Computed properties of CaLaAuIn (F-43m)

This crystal was derived from CaLaAuZn (F-43m) by replacing Zn by In.

How was it computed?
r2SCAN: meta-GGA DFT (our DFT code), gave the structure
HSE06: hybrid DFT (our DFT code), relaxed for itself

Computing times, on virtual CPUs of a shared AMD EPYC server
Method | k-points | One run
r2SCAN (our DFT code) | 9×9×9 | 31 s on 1 CPU
SCAN (GPAW) | 9×9×9 | not given
HSE06 (our DFT code) | 7×7×7 | 36 s on 4 CPUs
One run is the wall time to compute the 4-atom cell from scratch, at fixed geometry with those k-points, plus any analysis of its bands, orbitals and charges, which differs between methods.

The plasma energy is the unscreened one, from the bands' slopes on the Fermi surface, which was sampled on a fine grid of its own, and not on the k-mesh. It is not the plasmon's energy, which is shifted by transitions between bands. Among metals that have been measured, Drude fits to optical data mostly come within 10% of such values for simple and noble metals. They are up to about 40% lower for transition metals and their compounds, and lower still for strongly correlated ones. Spin-orbit coupling can matter with Au: in tests on metals with 5d elements, it lowered the plasma energy by 5% typically and 17% at most. The resistivity is only the part that phonons cause in a perfect, ordered crystal, by the Boltzmann equation with harmonic phonons and no thermal expansion. In tests, half of 74 compounds measured 1.1 to 2 times r2SCAN's value, or 1.2 to 2.1 times PBEsol's, in part from their defects. A quarter measured more, carbides often several times as much, and a few about a third less than was computed. Spin-orbit coupling is left out, and can matter with Au: in tests with Ta, W, Re, Ir and Pt, leaving it out put the resistivity 4 to 36% low. HSE06 tends to make a metal's bands too wide and its moments too large, so a GGA is often nearer to measurement.

What does the calculation predict?
Method | Formation energy (eV/atom) | Volume per atom (Å³) | Resistivity from phonons at 300 K (mean over directions), in μΩ cm | Drude plasma energy (mean over directions), in eV
r2SCAN | −0.709 | 27.55 | 53.1 | 4.66
HSE06 | −0.657 | 27.87 | n/a | n/a

It has no band gap in r2SCAN, and the states at the Fermi level are mainly In p and La d. It has none in HSE06 either.

What is known of its stability?
At 0 K, r2SCAN finds no imaginary vibration in a supercell of 32 atoms.

Where are the atoms?
data_CaLaAuIn
_symmetry_space_group_name_H-M 'F-43m'
_symmetry_Int_Tables_number 216
_cell_length_a 7.611
_cell_length_b 7.611
_cell_length_c 7.611
_cell_angle_alpha 90
_cell_angle_beta 90
_cell_angle_gamma 90
loop_
_atom_site_label
_atom_site_fract_x
_atom_site_fract_y
_atom_site_fract_z
Ca1 0 0 0
In1 0.25 0.25 0.75
La1 0 0 0.5
Au1 0.25 0.25 0.25